Relaxed structures: Fe4CoSb4

In Fe4CoSb4, every Sb atom was replaced by As, Sn or Bi. Each began in the structure of Fe4CoSb4, and the atoms and the lattice relaxed within its symmetry.

Fe4CoSb4 (I4/m), spin-polarized, relaxed in r2SCAN (VASP):
{"group": "I4/m", "cell": {"a": 9.294, "c": 3.919}, "sites": [["Co", "2a", 0, 0, 0], ["Fe", "8h", 0.0831, 0.8368, 0.5], ["Sb", "8h", 0.0811, 0.2766, 0]]}

Fe4CoAs4 (I4/m), relaxed in PBEsol (VASP):
{"group": "I4/m", "cell": {"a": 8.314, "c": 3.425}, "sites": [["As", "8h", 0.0553, 0.2751, 0], ["Co", "2a", 0, 0, 0], ["Fe", "8h", 0.1168, 0.8059, 0.5]]}

Fe4CoSn4 (I4/m), spin-polarized, unstable to distortion according to a learned potential, relaxed in PBEsol (VASP):
{"group": "I4/m", "cell": {"a": 9.277, "c": 3.565}, "sites": [["Co", "2a", 0, 0, 0], ["Fe", "8h", 0.0795, 0.8346, 0.5], ["Sn", "8h", 0.0879, 0.2881, 0]]}

Fe4CoBi4 (I4/m), spin-polarized, relaxed in PBEsol (VASP):
{"group": "I4/m", "cell": {"a": 9.438, "c": 3.905}, "sites": [["Bi", "8h", 0.0831, 0.2816, 0], ["Co", "2a", 0, 0, 0], ["Fe", "8h", 0.081, 0.8438, 0.5]]}

Fe4CoBi4 (I4/m), held on the lattice of Fe4CoSb4, spin-polarized, relaxed in r2SCAN (VASP):
{"group": "I4/m", "cell": {"a": 9.292, "c": 3.919}, "sites": [["Bi", "8h", 0.0756, 0.2895, 0], ["Co", "2a", 0, 0, 0], ["Fe", "8h", 0.0876, 0.8446, 0.5]]}

Fe4CoBi4 (I4/m), held on the lattice of Fe4CoSb4, spin-polarized, relaxed in PBEsol (VASP):
{"group": "I4/m", "cell": {"a": 9.045, "c": 3.78}, "sites": [["Bi", "8h", 0.0764, 0.2889, 0], ["Co", "2a", 0, 0, 0], ["Fe", "8h", 0.0877, 0.8413, 0.5]]}
